Relaxed structures: Cr23C6

In Cr23C6, one Cr atom in 23 (4-fold site) was replaced by Ga or Au. All runs used one cell of 29 atoms, in which the atoms and the lattice relaxed.

Cr23C6 (Fm-3m), relaxed in mBEEF (VASP):
{"group": "Fm-3m", "cell": {"a": 10.397}, "sites": [["C", "24e", 0, 0, 0.2783], ["Cr", "4a", 0, 0, 0], ["Cr", "8c", 0.25, 0.25, 0.25], ["Cr", "32f", 0.12, 0.12, 0.38], ["Cr", "48h", 0, 0.1705, 0.1705]]}

Ga substituting for Cr (4-fold site) in Cr23C6 (Fm-3m), 1 in 23, relaxed in r2SCAN (our DFT code):
{"group": "F-43m", "cell": {"a": 10.518}, "sites": [["C", "24f", 0, 0, 0.2744], ["Cr", "4a", 0, 0, 0], ["Cr", "4c", 0.25, 0.25, 0.25], ["Cr", "16e", 0.108, 0.108, 0.608], ["Cr", "16e", 0.1215, 0.1215, 0.3785], ["Cr", "48h", 0.001, 0.1699, 0.8301], ["Ga", "4d", 0.25, 0.25, 0.75]]}

Ga substituting for Cr (4-fold site) in Cr23C6 (Fm-3m), 1 in 23, relaxed in PBEsol (our DFT code):
{"group": "F-43m", "cell": {"a": 10.471}, "sites": [["C", "24f", 0, 0, 0.2735], ["Cr", "4a", 0, 0, 0], ["Cr", "4c", 0.25, 0.25, 0.25], ["Cr", "16e", 0.1078, 0.1078, 0.6078], ["Cr", "16e", 0.1214, 0.1214, 0.3786], ["Cr", "48h", 0.0006, 0.1696, 0.8304], ["Ga", "4d", 0.25, 0.25, 0.75]]}

Ga substituting for Cr (4-fold site) in Cr23C6 (Fm-3m), 1 in 23, relaxed in r2SCAN+rVV10 (our DFT code):
{"group": "F-43m", "cell": {"a": 10.497}, "sites": [["C", "24f", 0, 0, 0.2742], ["Cr", "4a", 0, 0, 0], ["Cr", "4c", 0.25, 0.25, 0.25], ["Cr", "16e", 0.108, 0.108, 0.608], ["Cr", "16e", 0.1216, 0.1216, 0.3784], ["Cr", "48h", 0.0011, 0.17, 0.83], ["Ga", "4d", 0.25, 0.25, 0.75]]}

Ga substituting for Cr (4-fold site) in Cr23C6 (Fm-3m), 1 in 23, relaxed in mBEEF (VASP):
{"group": "F-43m", "cell": {"a": 10.441}, "sites": [["C", "24f", 0, 0, 0.2738], ["Cr", "4a", 0, 0, 0], ["Cr", "4c", 0.25, 0.25, 0.25], ["Cr", "16e", 0.1078, 0.1078, 0.6078], ["Cr", "16e", 0.1218, 0.1218, 0.3782], ["Cr", "48h", 0.001, 0.1703, 0.8297], ["Ga", "4d", 0.25, 0.25, 0.75]]}

Ga substituting for Cr (4-fold site) in Cr23C6 (Fm-3m), 1 in 23, relaxed in HSE06 (our DFT code):
{"group": "F-43m", "cell": {"a": 10.438}, "sites": [["C", "24f", 0, 0, 0.2734], ["Cr", "4a", 0, 0, 0], ["Cr", "4c", 0.25, 0.25, 0.25], ["Cr", "16e", 0.1068, 0.1068, 0.6068], ["Cr", "16e", 0.1213, 0.1213, 0.3787], ["Cr", "48h", 0.0018, 0.171, 0.829], ["Ga", "4d", 0.25, 0.25, 0.75]]}

Au substituting for Cr (4-fold site) in Cr23C6 (Fm-3m), 1 in 23, relaxed in r2SCAN (our DFT code):
{"group": "F-43m", "cell": {"a": 10.535}, "sites": [["Au", "4d", 0.25, 0.25, 0.75], ["C", "24f", 0, 0, 0.2745], ["Cr", "4a", 0, 0, 0], ["Cr", "4c", 0.25, 0.25, 0.25], ["Cr", "16e", 0.108, 0.108, 0.608], ["Cr", "16e", 0.1211, 0.1211, 0.3789], ["Cr", "48h", 0.0001, 0.1697, 0.1697]]}

Au substituting for Cr (4-fold site) in Cr23C6 (Fm-3m), 1 in 23, relaxed in PBEsol (our DFT code):
{"group": "F-43m", "cell": {"a": 10.489}, "sites": [["Au", "4d", 0.25, 0.25, 0.75], ["C", "24f", 0, 0, 0.2737], ["Cr", "4a", 0, 0, 0], ["Cr", "4c", 0.25, 0.25, 0.25], ["Cr", "16e", 0.1081, 0.1081, 0.6081], ["Cr", "16e", 0.121, 0.121, 0.379], ["Cr", "48h", 0.0005, 0.1694, 0.1694]]}

Au substituting for Cr (4-fold site) in Cr23C6 (Fm-3m), 1 in 23, relaxed in r2SCAN+rVV10 (our DFT code):
{"group": "F-43m", "cell": {"a": 10.514}, "sites": [["Au", "4d", 0.25, 0.25, 0.75], ["C", "24f", 0, 0, 0.2744], ["Cr", "4a", 0, 0, 0], ["Cr", "4c", 0.25, 0.25, 0.25], ["Cr", "16e", 0.1081, 0.1081, 0.6081], ["Cr", "16e", 0.1211, 0.1211, 0.3789], ["Cr", "48h", 0, 0.1698, 0.1698]]}

Au substituting for Cr (4-fold site) in Cr23C6 (Fm-3m), 1 in 23, relaxed in mBEEF (VASP):
{"group": "F-43m", "cell": {"a": 10.455}, "sites": [["Au", "4d", 0.25, 0.25, 0.75], ["C", "24f", 0, 0, 0.2741], ["Cr", "4a", 0, 0, 0], ["Cr", "4c", 0.25, 0.25, 0.25], ["Cr", "16e", 0.1079, 0.1079, 0.6079], ["Cr", "16e", 0.1215, 0.1215, 0.3785], ["Cr", "48h", 0, 0.1701, 0.1701]]}

Au substituting for Cr (4-fold site) in Cr23C6 (Fm-3m), 1 in 23, relaxed in HSE06 (our DFT code):
{"group": "F-43m", "cell": {"a": 10.455}, "sites": [["Au", "4d", 0.25, 0.25, 0.75], ["C", "24f", 0, 0, 0.2738], ["Cr", "4a", 0, 0, 0], ["Cr", "4c", 0.25, 0.25, 0.25], ["Cr", "16e", 0.1072, 0.1072, 0.6072], ["Cr", "16e", 0.1206, 0.1206, 0.3794], ["Cr", "48h", 0.0005, 0.1707, 0.8293]]}
